Relaxed structures: Pb2SnS2Se

Films of Pb2SnS2Se were cut with (10-10) or (11-20) faces. Each has the bulk's composition, and bare surfaces. Indices refer to the conventional cell of the ordered crystal (P-3m1). The in-plane lattice was held at the bulk's, and all atoms relaxed.

Pb2SnS2Se (P-3m1), relaxed in HSE06:
{"group": "P-3m1", "cell": {"a": 4.231, "c": 10.366}, "sites": [["Pb", "2d", "1/3", "2/3", 0.6778], ["S", "2d", "1/3", "2/3", 0.1561], ["Se", "1b", 0, 0, 0.5], ["Sn", "1a", 0, 0, 0]]}

The (10-10) surface of Pb2SnS2Se (P-3m1), 10.9 Å film, relaxed in HSE06:
18
Lattice="4.2312 0 0 0 10.367 0 0 0 22.6575" pbc="T T F"
S 0 1.529 6.635
Pb 0 7.393 6.81
Sn 2.116 0.161 7.471
Se 2.116 5.623 7.554
Pb 0 3.277 8.682
S 0 8.709 9.131
S 2.116 1.528 9.793
Pb 2.116 6.966 10.195
Sn 0 0 11.329
Se 0 5.183 11.329
Pb 2.116 3.401 12.462
S 2.116 8.839 12.865
S 0 1.658 13.527
Pb 0 7.09 13.976
Se 2.116 4.744 15.103
Sn 2.116 10.206 15.187
Pb 0 2.974 15.848
S 0 8.838 16.023

The (10-10) surface of Pb2SnS2Se (P-3m1), 10.9 Å film, relaxed in PBEsol:
18
Lattice="4.1819 0 0 0 10.247 0 0 0 22.6575" pbc="T T F"
S 0 1.486 6.688
Pb 0 7.302 6.827
Sn 2.091 0.104 7.534
Se 2.091 5.522 7.594
Pb 0 3.258 8.722
S 0 8.637 9.14
S 2.091 1.519 9.864
Pb 2.091 6.913 10.222
Sn 0 0 11.329
Se 0 5.124 11.329
Pb 2.091 3.334 12.436
S 2.091 8.728 12.793
S 0 1.61 13.517
Pb 0 6.989 13.936
Se 2.091 4.725 15.064
Sn 2.091 10.143 15.124
Pb 0 2.945 15.831
S 0 8.761 15.97

The (10-10) surface of Pb2SnS2Se (P-3m1), 10.9 Å film, relaxed in r2SCAN:
18
Lattice="4.2344 0 0 0 10.3723 0 0 0 22.6575" pbc="T T F"
S 0 1.546 6.626
Pb 0 7.391 6.803
Sn 2.117 0.169 7.458
Se 2.117 5.614 7.558
Pb 0 3.293 8.69
S 0 8.717 9.127
S 2.117 1.528 9.8
Pb 2.117 6.98 10.203
Sn 0 0 11.329
Se 0 5.186 11.329
Pb 2.117 3.392 12.455
S 2.117 8.844 12.858
S 0 1.655 13.531
Pb 0 7.079 13.967
Se 2.117 4.758 15.1
Sn 2.117 10.203 15.199
Pb 0 2.981 15.855
S 0 8.827 16.031

The (11-20) surface of Pb2SnS2Se (P-3m1), 8.4 Å film, relaxed in HSE06:
24
Lattice="10.367 0 0 0 7.3286 0 0 0 19.2727" pbc="T T F"
Pb 3.364 1.161 6.301
Pb 7.003 6.168 6.301
Sn 0 3.664 6.363
Se 5.183 3.664 6.488
S 8.763 1.214 6.675
S 1.604 6.114 6.675
S 1.658 2.423 7.982
S 8.709 4.906 7.982
Se 5.183 0 8.181
Sn 0 0 8.325
Pb 6.992 2.509 8.363
Pb 3.375 4.82 8.363
Pb 3.375 1.156 10.91
Sn 0 3.664 10.948
Pb 6.992 6.173 10.91
Se 5.183 3.664 11.092
S 8.709 1.241 11.291
S 1.658 6.087 11.291
S 1.604 2.45 12.597
S 8.763 4.878 12.597
Se 5.183 0 12.785
Sn 0 0 12.91
Pb 7.003 2.503 12.972
Pb 3.364 4.825 12.972

The (11-20) surface of Pb2SnS2Se (P-3m1), 8.4 Å film, relaxed in PBEsol:
24
Lattice="10.247 0 0 0 7.2432 0 0 0 19.2727" pbc="T T F"
Pb 3.304 1.162 6.416
Pb 6.943 6.081 6.416
Sn 0 3.622 6.533
Se 5.124 3.622 6.543
S 8.67 1.206 6.766
S 1.577 6.037 6.766
S 1.645 2.383 8.181
S 8.602 4.86 8.181
Se 5.124 0 8.273
Sn 0 0 8.46
Pb 6.902 2.472 8.455
Pb 3.345 4.771 8.455
Pb 3.345 1.149 10.817
Sn 0 3.622 10.812
Pb 6.902 6.094 10.817
Se 5.124 3.622 10.999
S 8.602 1.239 11.092
S 1.645 6.005 11.092
S 1.577 2.415 12.507
S 8.67 4.828 12.507
Sn 0 0 12.74
Se 5.124 0 12.73
Pb 6.943 2.46 12.857
Pb 3.304 4.784 12.857

The (11-20) surface of Pb2SnS2Se (P-3m1), 8.4 Å film, relaxed in r2SCAN:
24
Lattice="10.3723 0 0 0 7.3343 0 0 0 19.2727" pbc="T T F"
Pb 3.371 1.164 6.294
Pb 7.002 6.171 6.294
Sn 0 3.667 6.364
Se 5.186 3.667 6.523
S 8.77 1.217 6.697
S 1.602 6.118 6.697
S 1.662 2.42 7.986
S 8.71 4.914 7.986
Se 5.186 0 8.18
Sn 0 0 8.35
Pb 7.004 2.51 8.401
Pb 3.368 4.825 8.401
Pb 3.368 1.157 10.872
Sn 0 3.667 10.923
Pb 7.004 6.177 10.872
Se 5.186 3.667 11.093
S 8.71 1.247 11.287
S 1.662 6.087 11.287
S 1.602 2.45 12.576
S 8.77 4.884 12.576
Se 5.186 0 12.75
Sn 0 0 12.909
Pb 7.002 2.504 12.979
Pb 3.371 4.831 12.979
